Computed properties of Pd4PtAg3 (Pm)

This crystal was built from Pt5Ag3 (Amm2) by replacing 80% of the Pt by Pd in an ordered pattern.

Method
The geometry is from r2SCAN (our DFT code, 500 eV cutoff) under symmetry constraints. Single-point runs followed with the hybrid HSE06 (our DFT code). Values from PBEsol (our DFT code) and the machine-learned potential PET-OMAD-S follow a separate relaxation.

Computing times, on virtual CPUs of a shared Intel Xeon server
Method | k-points | One run
r2SCAN (our DFT code) | 15×8×8 | 6.5 min on 12 CPUs
r2SCAN (VASP) | 15×8×8 | not given
PBEsol (our DFT code) | 15×8×8 | 3.5 min on 6 CPUs
HSE06 (our DFT code) | 12×7×7 | 4.1 min on 16 CPUs
PET-OMAD-S | n/a | under 1 s on 1 CPU
One run is the wall time to compute the 8-atom cell from scratch, at fixed geometry with those k-points, plus any analysis of its bands, orbitals and charges, which differs between methods.

HSE06 tends to make a metal's bands too wide and its moments too large, so a GGA is often nearer to measurement. The density of states is a broadened average over interpolated bands, and can be 20% or more from the value at the Fermi level itself.

Properties
Method | Formation energy (eV/atom) | Volume per atom (Å³) | Bulk modulus (GPa) | Density of states within 0.4 eV of E_F (states/eV per atom)
r2SCAN | −0.057 | 15.73 | n/a | 0.80
HSE06 | n/a | n/a | n/a | 0.55
PBEsol | −0.032 | 15.29 | n/a | 0.87
PET-OMAD-S | −0.022 | 15.29 | 163 | n/a

It has no band gap in r2SCAN, and the states at the Fermi level are mainly Pd d. It has none in HSE06 either.

Stability
At 0 K, PET-OMAD-S finds no imaginary vibration in a supercell of 32 atoms. Its r2SCAN energy of mixing from Pt5Ag3 and Pd5Ag3 in the Amm2 structure is −4 meV/atom.

Structure
The crystal is monoclinic, Pm (No. 6), with a = 5.606 Å, b = 2.788 Å, c = 8.491 Å, β = 108.6°. Its sites are Ag 1a (0.528, 0, 0.999), 1b (0.151, 1/2, 0.752), 1b (0.392, 1/2, 0.248); Pd 1a (0.016, 0, 0.002), 1a (0.276, 0, 0.502), 1b (0.654, 1/2, 0.743), 1b (0.899, 1/2, 0.256); Pt 1a (0.774, 0, 0.497).